Crystal record: TiTaAg2 (P2/m)

TiTaAg2 was derived from TiTaAl2 (P2/m; itself made from Ti by substitution) by replacing Al by Ag.

We optimised the atoms and lattice with plane-wave PBE in VASP, keeping the symmetry. For comparison we relaxed it with the machine-learned potential PET-OMat-S, r2SCAN+rVV10 (our DFT code) and LDA (our DFT code).

Computing times, on virtual CPUs of a shared Intel Xeon (Granite Rapids) server
Method | k-points | One run
PBE (VASP) | 9×14×9 | not given
LDA (our DFT code) | 9×14×9 | 54 s on 1 CPU
r2SCAN+rVV10 (our DFT code) | 9×14×9 | 1.7 min on 1 CPU
PET-OMat-S | n/a | under 1 s on 1 CPU
One run is the wall time to compute the 4-atom cell from scratch, at fixed geometry with those k-points, plus any analysis of its bands, orbitals and charges, which differs between methods.

The density of states is a broadened average over interpolated bands, and can be 20% or more from the value at the Fermi level itself. The Fermi velocity is from interpolated bands, which at times puts it 10 to 20% too low.

Property | PBE | PET-OMat-S | r2SCAN+rVV10 | LDA
Formation energy (eV/atom) | 0.231 | 0.223 | 0.272 | 0.179
Volume per atom (Å³) | 17.54 | 17.50 | 16.98 | 16.18
Bulk modulus (GPa) | n/a | 124 | n/a | n/a
Density of states at E_F (states/eV per atom) | 0.84 | n/a | 0.77 | 0.73
Mean Fermi velocity (10⁵ m/s) | 3.8 | n/a | 4.1 | 4.3

It has no band gap in PBE, and the states at the Fermi level are mainly Ti d and Ta d.

At 0 K, PET-OMat-S finds a vibration that is very soft or unstable. In PBE it is unstable against its elements.

{"space_group": "P2/m (No. 10)", "abc_angstrom": [4.931, 2.848, 5.258], "angles": [90, 108.13, 90], "sites": [["Ag", "1g", 0.5, 0, 0.5], ["Ag", "1f", 0, 0.5, 0.5], ["Ti", "1a", 0, 0, 0], ["Ta", "1e", 0.5, 0.5, 0]]}